Relaxed structures: C12H8AgN5O3

Hydrostatic pressure was applied to C12H8AgN5O3. The atoms and the lattice relaxed at each pressure.

C12H8AgN5O3 (C2), at 1.5 GPa, relaxed in HSE06+D3 (VASP):
{"group": "C2", "cell": {"a": 26.687, "b": 6.29, "c": 3.555, "beta": 95.57}, "sites": [["Ag", "2b", 0, 0.301, 0.5], ["C", "4c", 0.098, 0.5639, 0.5428], ["C", "4c", 0.112, 0.2238, 0.3447], ["C", "4c", 0.1471, 0.6232, 0.5037], ["C", "4c", 0.1618, 0.2729, 0.2943], ["C", "4c", 0.1798, 0.4775, 0.3726], ["C", "4c", 0.193, 0.1121, 0.1614], ["H", "4c", 0.0715, 0.6754, 0.6445], ["H", "4c", 0.0967, 0.0674, 0.2793], ["H", "4c", 0.1598, 0.7817, 0.5791], ["H", "4c", 0.2181, 0.5183, 0.3291], ["N", "2a", 0, 0.8544, 0], ["N", "4c", 0.0808, 0.3675, 0.4637], ["N", "4c", 0.2172, 0.9767, 0.0545], ["O", "2a", 0, 0.6569, 0], ["O", "4c", 0.0355, 0.9542, 0.8746]]}

C12H8AgN5O3 (C2), at 3 GPa, relaxed in HSE06+D3 (VASP):
{"group": "C2", "cell": {"a": 26.462, "b": 6.183, "c": 3.448, "beta": 96.8}, "sites": [["Ag", "2b", 0, 0.2952, 0.5], ["C", "4c", 0.0981, 0.5659, 0.5432], ["C", "4c", 0.1133, 0.2195, 0.3515], ["C", "4c", 0.147, 0.63, 0.4972], ["C", "4c", 0.163, 0.2732, 0.2944], ["C", "4c", 0.1802, 0.4837, 0.3641], ["C", "4c", 0.1946, 0.1101, 0.164], ["H", "4c", 0.0714, 0.678, 0.647], ["H", "4c", 0.0985, 0.0586, 0.2912], ["H", "4c", 0.1593, 0.7926, 0.5696], ["H", "4c", 0.2182, 0.5286, 0.313], ["N", "2a", 0, 0.8483, 0], ["N", "4c", 0.0815, 0.3642, 0.4694], ["N", "4c", 0.2189, 0.971, 0.0609], ["O", "2a", 0, 0.6476, 0], ["O", "4c", 0.0361, 0.9497, 0.8802]]}

C12H8AgN5O3 (C2), at 6 GPa, relaxed in HSE06+D3 (VASP):
{"group": "C2", "cell": {"a": 25.972, "b": 6.052, "c": 3.305, "beta": 96.24}, "sites": [["Ag", "2b", 0, 0.7104, 0.5], ["C", "4c", 0.0983, 0.4313, 0.6531], ["C", "4c", 0.1151, 0.7857, 0.8678], ["C", "4c", 0.147, 0.3619, 0.8064], ["C", "4c", 0.1646, 0.7269, 0.0342], ["C", "4c", 0.1808, 0.5092, 0.01], ["C", "4c", 0.1968, 0.8933, 0.226], ["H", "4c", 0.0713, 0.3181, 0.4927], ["H", "4c", 0.1009, 0.9522, 0.8911], ["H", "4c", 0.1589, 0.1944, 0.7628], ["H", "4c", 0.2184, 0.4594, 0.148], ["N", "2a", 0, 0.1575, 0], ["N", "4c", 0.0824, 0.6394, 0.6868], ["N", "4c", 0.221, 0.0382, 0.3724], ["O", "2a", 0, 0.3621, 0], ["O", "4c", 0.0371, 0.0542, 0.1843]]}

C12H8AgN5O3 (C2), at 6 GPa, relaxed in rVV10 (our DFT code):
{"group": "C2", "cell": {"a": 25.921, "b": 6.07, "c": 3.28, "beta": 95.41}, "sites": [["Ag", "2b", 0, 0.7118, 0.5], ["C", "4c", 0.0983, 0.4292, 0.6587], ["C", "4c", 0.1157, 0.7876, 0.8643], ["C", "4c", 0.147, 0.3596, 0.8165], ["C", "4c", 0.1654, 0.7278, 0.0362], ["C", "4c", 0.1811, 0.5076, 0.0189], ["C", "4c", 0.1976, 0.8949, 0.2257], ["H", "4c", 0.0711, 0.3156, 0.4989], ["H", "4c", 0.1016, 0.9554, 0.8816], ["H", "4c", 0.1588, 0.1906, 0.7777], ["H", "4c", 0.2184, 0.4565, 0.1619], ["N", "2a", 0, 0.1584, 0], ["N", "4c", 0.0826, 0.6402, 0.6856], ["N", "4c", 0.2215, 0.0427, 0.3698], ["O", "2a", 0, 0.3663, 0], ["O", "4c", 0.0378, 0.0531, 0.1868]]}

C12H8AgN5O3 (C2), at 6 GPa, relaxed in r2SCAN+D3(BJ) (our DFT code):
{"group": "C2", "cell": {"a": 25.963, "b": 6.026, "c": 3.239, "beta": 95.83}, "sites": [["Ag", "2b", 0, 0.7106, 0.5], ["C", "4c", 0.0977, 0.4304, 0.6582], ["C", "4c", 0.1154, 0.788, 0.8666], ["C", "4c", 0.1464, 0.36, 0.8113], ["C", "4c", 0.165, 0.7279, 0.035], ["C", "4c", 0.1806, 0.5076, 0.014], ["C", "4c", 0.1975, 0.8951, 0.2237], ["H", "4c", 0.0703, 0.3174, 0.4993], ["H", "4c", 0.1016, 0.9561, 0.8854], ["H", "4c", 0.158, 0.1912, 0.7687], ["H", "4c", 0.218, 0.4563, 0.1538], ["N", "2a", 0, 0.1559, 0], ["N", "4c", 0.0823, 0.6409, 0.6891], ["N", "4c", 0.2215, 0.0424, 0.3669], ["O", "2a", 0, 0.3623, 0], ["O", "4c", 0.0372, 0.0516, 0.1867]]}
